Relaxed structures: PdAg4Sn

In PdAg4Sn, every Pd atom was replaced by Ni, Cu or Au. Each began in the structure of PdAg4Sn, and the atoms and the lattice relaxed within its symmetry.

PdAg4Sn (C2/m), relaxed in BEEF-vdW (VASP):
{"group": "C2/m", "cell": {"a": 9.428, "b": 4.416, "c": 5.724, "beta": 108.19}, "sites": [["Ag", "4i", 0.1642, 0.5, 0.3265], ["Ag", "4i", 0.1702, 0.5, 0.8379], ["Pd", "2a", 0, 0, 0], ["Sn", "2c", 0, 0, 0.5]]}

PdAg4Sn (C2/m), relaxed in r2SCAN+rVV10 (our DFT code):
{"group": "C2/m", "cell": {"a": 9.161, "b": 4.3, "c": 5.574, "beta": 108.64}, "sites": [["Ag", "4i", 0.1658, 0.5, 0.3276], ["Ag", "4i", 0.1689, 0.5, 0.8377], ["Pd", "2a", 0, 0, 0], ["Sn", "2c", 0, 0, 0.5]]}

PdAg4Sn (C2/m), relaxed in HSE06 (our DFT code):
{"group": "C2/m", "cell": {"a": 9.384, "b": 4.302, "c": 5.634, "beta": 109.36}, "sites": [["Ag", "4i", 0.1661, 0.5, 0.3289], ["Ag", "4i", 0.1688, 0.5, 0.8377], ["Pd", "2a", 0, 0, 0], ["Sn", "2c", 0, 0, 0.5]]}

PdAg4Sn (C2/m), relaxed in HSEsol (our DFT code):
{"group": "C2/m", "cell": {"a": 9.249, "b": 4.233, "c": 5.567, "beta": 109.51}, "sites": [["Ag", "4i", 0.1666, 0.5, 0.3291], ["Ag", "4i", 0.1684, 0.5, 0.8377], ["Pd", "2a", 0, 0, 0], ["Sn", "2c", 0, 0, 0.5]]}

PdAg4Sn (C2/m), relaxed in AM05 (SIESTA):
{"group": "C2/m", "cell": {"a": 9.336, "b": 4.349, "c": 5.566, "beta": 113.4}, "sites": [["Ag", "4i", 0.1634, 0.5, 0.3256], ["Ag", "4i", 0.1715, 0.5, 0.8377], ["Pd", "2a", 0, 0, 0], ["Sn", "2c", 0, 0, 0.5]]}

NiAg4Sn (C2/m), relaxed in PBEsol (our DFT code):
{"group": "C2/m", "cell": {"a": 9.223, "b": 4.327, "c": 5.448, "beta": 114.6}, "sites": [["Ag", "4i", 0.1501, 0.5, 0.3043], ["Ag", "4i", 0.1818, 0.5, 0.8317], ["Ni", "2a", 0, 0, 0], ["Sn", "2c", 0, 0, 0.5]]}

NiAg4Sn (C2/m), relaxed in BEEF-vdW (VASP):
{"group": "C2/m", "cell": {"a": 9.574, "b": 4.539, "c": 5.565, "beta": 115.46}, "sites": [["Ag", "4i", 0.145, 0.5, 0.2969], ["Ag", "4i", 0.1864, 0.5, 0.8307], ["Ni", "2a", 0, 0, 0], ["Sn", "2c", 0, 0, 0.5]]}

NiAg4Sn (C2/m), relaxed in r2SCAN+rVV10 (our DFT code):
{"group": "C2/m", "cell": {"a": 9.296, "b": 4.399, "c": 5.434, "beta": 115.62}, "sites": [["Ag", "4i", 0.1475, 0.5, 0.3003], ["Ag", "4i", 0.1842, 0.5, 0.831], ["Ni", "2a", 0, 0, 0], ["Sn", "2c", 0, 0, 0.5]]}

NiAg4Sn (C2/m), relaxed in HSEsol (our DFT code):
{"group": "C2/m", "cell": {"a": 9.298, "b": 4.395, "c": 5.41, "beta": 116.67}, "sites": [["Ag", "4i", 0.1496, 0.5, 0.3034], ["Ag", "4i", 0.1826, 0.5, 0.832], ["Ni", "2a", 0, 0, 0], ["Sn", "2c", 0, 0, 0.5]]}

NiAg4Sn (C2/m), relaxed in AM05 (SIESTA):
{"group": "C2/m", "cell": {"a": 9.317, "b": 4.402, "c": 5.453, "beta": 116.76}, "sites": [["Ag", "4i", 0.15, 0.5, 0.3034], ["Ag", "4i", 0.1825, 0.5, 0.8328], ["Ni", "2a", 0, 0, 0], ["Sn", "2c", 0, 0, 0.5]]}

CuAg4Sn (C2/m), relaxed in PBEsol (our DFT code):
{"group": "C2/m", "cell": {"a": 9.389, "b": 4.393, "c": 5.606, "beta": 119.28}, "sites": [["Ag", "4i", 0.1499, 0.5, 0.2969], ["Ag", "4i", 0.1822, 0.5, 0.8268], ["Cu", "2a", 0, 0, 0], ["Sn", "2c", 0, 0, 0.5]]}

CuAg4Sn (C2/m), relaxed in BEEF-vdW (VASP):
{"group": "C2/m", "cell": {"a": 9.642, "b": 4.528, "c": 5.796, "beta": 117.84}, "sites": [["Ag", "4i", 0.1492, 0.5, 0.298], ["Ag", "4i", 0.1829, 0.5, 0.829], ["Cu", "2a", 0, 0, 0], ["Sn", "2c", 0, 0, 0.5]]}

CuAg4Sn (C2/m), relaxed in r2SCAN+rVV10 (our DFT code):
{"group": "C2/m", "cell": {"a": 9.39, "b": 4.41, "c": 5.62, "beta": 118.66}, "sites": [["Ag", "4i", 0.1498, 0.5, 0.298], ["Ag", "4i", 0.1819, 0.5, 0.8283], ["Cu", "2a", 0, 0, 0], ["Sn", "2c", 0, 0, 0.5]]}

CuAg4Sn (C2/m), relaxed in HSEsol (our DFT code):
{"group": "C2/m", "cell": {"a": 9.484, "b": 4.493, "c": 5.623, "beta": 122.27}, "sites": [["Ag", "4i", 0.1531, 0.5, 0.301], ["Ag", "4i", 0.1788, 0.5, 0.8271], ["Cu", "2a", 0, 0, 0], ["Sn", "2c", 0, 0, 0.5]]}

CuAg4Sn (C2/m), relaxed in AM05 (SIESTA):
{"group": "C2/m", "cell": {"a": 9.454, "b": 4.428, "c": 5.617, "beta": 120.09}, "sites": [["Ag", "4i", 0.1509, 0.5, 0.2996], ["Ag", "4i", 0.1816, 0.5, 0.8292], ["Cu", "2a", 0, 0, 0], ["Sn", "2c", 0, 0, 0.5]]}

AuAg4Sn (C2/m), relaxed in r2SCAN (our DFT code):
{"group": "C2/m", "cell": {"a": 9.328, "b": 4.284, "c": 5.855, "beta": 110.13}, "sites": [["Ag", "4i", 0.1677, 0.5, 0.3283], ["Ag", "4i", 0.168, 0.5, 0.8371], ["Au", "2a", 0, 0, 0], ["Sn", "2c", 0, 0, 0.5]]}

AuAg4Sn (C2/m), relaxed in PBEsol (our DFT code):
{"group": "C2/m", "cell": {"a": 9.24, "b": 4.203, "c": 5.809, "beta": 109.95}, "sites": [["Ag", "4i", 0.1678, 0.5, 0.3287], ["Ag", "4i", 0.168, 0.5, 0.8372], ["Au", "2a", 0, 0, 0], ["Sn", "2c", 0, 0, 0.5]]}

AuAg4Sn (C2/m), relaxed in BEEF-vdW (VASP):
{"group": "C2/m", "cell": {"a": 9.548, "b": 4.364, "c": 6.003, "beta": 109.92}, "sites": [["Ag", "4i", 0.1668, 0.5, 0.3282], ["Ag", "4i", 0.1691, 0.5, 0.8377], ["Au", "2a", 0, 0, 0], ["Sn", "2c", 0, 0, 0.5]]}

AuAg4Sn (C2/m), relaxed in r2SCAN+rVV10 (our DFT code):
{"group": "C2/m", "cell": {"a": 9.272, "b": 4.25, "c": 5.819, "beta": 110.1}, "sites": [["Ag", "4i", 0.1678, 0.5, 0.837], ["Ag", "4i", 0.1679, 0.5, 0.3288], ["Au", "2a", 0, 0, 0], ["Sn", "2c", 0, 0, 0.5]]}

AuAg4Sn (C2/m), relaxed in HSE06 (our DFT code):
{"group": "C2/m", "cell": {"a": 9.356, "b": 4.325, "c": 5.866, "beta": 110.5}, "sites": [["Ag", "4i", 0.1675, 0.5, 0.8366], ["Ag", "4i", 0.1683, 0.5, 0.3287], ["Au", "2a", 0, 0, 0], ["Sn", "2c", 0, 0, 0.5]]}

AuAg4Sn (C2/m), relaxed in HSEsol (our DFT code):
{"group": "C2/m", "cell": {"a": 9.242, "b": 4.241, "c": 5.796, "beta": 110.57}, "sites": [["Ag", "4i", 0.1672, 0.5, 0.8365], ["Ag", "4i", 0.1687, 0.5, 0.3288], ["Au", "2a", 0, 0, 0], ["Sn", "2c", 0, 0, 0.5]]}

AuAg4Sn (C2/m), relaxed in AM05 (SIESTA):
{"group": "C2/m", "cell": {"a": 9.288, "b": 4.245, "c": 5.813, "beta": 110.59}, "sites": [["Ag", "4i", 0.1668, 0.5, 0.3276], ["Ag", "4i", 0.1693, 0.5, 0.8377], ["Au", "2a", 0, 0, 0], ["Sn", "2c", 0, 0, 0.5]]}

NiAg4Sn (C2/m), held on the lattice of PdAg4Sn, relaxed in r2SCAN (our DFT code):
{"group": "C2/m", "cell": {"a": 9.215, "b": 4.333, "c": 5.599, "beta": 108.52}, "sites": [["Ag", "4i", 0.1505, 0.5, 0.3085], ["Ag", "4i", 0.1801, 0.5, 0.8356], ["Ni", "2a", 0, 0, 0], ["Sn", "2c", 0, 0, 0.5]]}

NiAg4Sn (C2/m), held on the lattice of PdAg4Sn, relaxed in PBEsol (our DFT code):
{"group": "C2/m", "cell": {"a": 9.189, "b": 4.252, "c": 5.565, "beta": 109.43}, "sites": [["Ag", "4i", 0.154, 0.5, 0.3124], ["Ag", "4i", 0.1771, 0.5, 0.8364], ["Ni", "2a", 0, 0, 0], ["Sn", "2c", 0, 0, 0.5]]}

NiAg4Sn (C2/m), held on the lattice of PdAg4Sn, relaxed in BEEF-vdW (VASP):
{"group": "C2/m", "cell": {"a": 9.427, "b": 4.416, "c": 5.724, "beta": 108.19}, "sites": [["Ag", "4i", 0.1504, 0.5, 0.3088], ["Ag", "4i", 0.1802, 0.5, 0.8357], ["Ni", "2a", 0, 0, 0], ["Sn", "2c", 0, 0, 0.5]]}

NiAg4Sn (C2/m), held on the lattice of PdAg4Sn, relaxed in r2SCAN+rVV10 (our DFT code):
{"group": "C2/m", "cell": {"a": 9.162, "b": 4.3, "c": 5.574, "beta": 108.62}, "sites": [["Ag", "4i", 0.1528, 0.5, 0.3114], ["Ag", "4i", 0.1782, 0.5, 0.8364], ["Ni", "2a", 0, 0, 0], ["Sn", "2c", 0, 0, 0.5]]}

NiAg4Sn (C2/m), held on the lattice of PdAg4Sn, relaxed in HSEsol (our DFT code):
{"group": "C2/m", "cell": {"a": 9.252, "b": 4.233, "c": 5.567, "beta": 109.58}, "sites": [["Ag", "4i", 0.154, 0.5, 0.3141], ["Ag", "4i", 0.1767, 0.5, 0.8364], ["Ni", "2a", 0, 0, 0], ["Sn", "2c", 0, 0, 0.5]]}

NiAg4Sn (C2/m), held on the lattice of PdAg4Sn, relaxed in AM05 (SIESTA):
{"group": "C2/m", "cell": {"a": 9.338, "b": 4.354, "c": 5.565, "beta": 113.54}, "sites": [["Ag", "4i", 0.1499, 0.5, 0.3041], ["Ag", "4i", 0.1818, 0.5, 0.8336], ["Ni", "2a", 0, 0, 0], ["Sn", "2c", 0, 0, 0.5]]}
